Nb2Mo2N3 (I4/mmm)

The starting structure is that of Nb4N3 (I4/mmm), with half of the Nb replaced by Mo in one ordered arrangement.

How was it computed?
PBE: plane-wave DFT (Quantum ESPRESSO), gave the structure
PET-OMat-S: machine-learned potential, relaxed for itself

Computing times, on virtual CPUs of a shared server
Method | k-points | One run
PBE (Quantum ESPRESSO) | 13×13×13 | 4.3 min on 8 CPUs
r2SCAN (VASP) | 13×13×13 | not given
PET-OMat-S | n/a | under 1 s on 1 CPU
One run is the wall time to compute the 7-atom cell from scratch, at fixed geometry with those k-points, plus any analysis of its bands, orbitals and charges, which differs between methods.

A machine-learned potential finds that this structure, once disturbed, distorts and gains at least 36 meV per atom. The density of states is a broadened average over interpolated bands, and can be 20% or more from the value at the Fermi level itself.

Where are the atoms?
The crystal is tetragonal (I4/mmm). Its primitive cell in JSON:
{"lattice_angstrom": [[-2.1684, 2.1684, 4.296], [2.1684, -2.1684, 4.296], [2.1684, 2.1684, -4.296]], "species": ["N", "N", "N", "Nb", "Nb", "Mo", "Mo"], "fractional": [[0.25, 0.75, 0.5], [0.75, 0.25, 0.5], [0.0, 0.0, 0.0], [0.0, 0.5, 0.5], [0.5, 0.0, 0.5], [0.7384, 0.7384, 0.0], [0.2616, 0.2616, 0.0]]}

What does the calculation predict?
Method | Formation energy (eV/atom) | Volume per atom (Å³) | Density of states at E_F (states/eV per atom)
PBE | −0.586 | 11.54 | 0.56
PET-OMat-S | −0.566 | 11.58 | n/a

It has no band gap in PBE, and the states at the Fermi level are mainly Mo d and Nb d. Local-orbital PBEsol in the program SIESTA disagrees on the formation energy, giving −0.941 eV/atom.

What is known of its stability?
At 0 K, PET-OMat-S finds it unstable, with imaginary vibration at the zone centre (down to 211i cm⁻¹).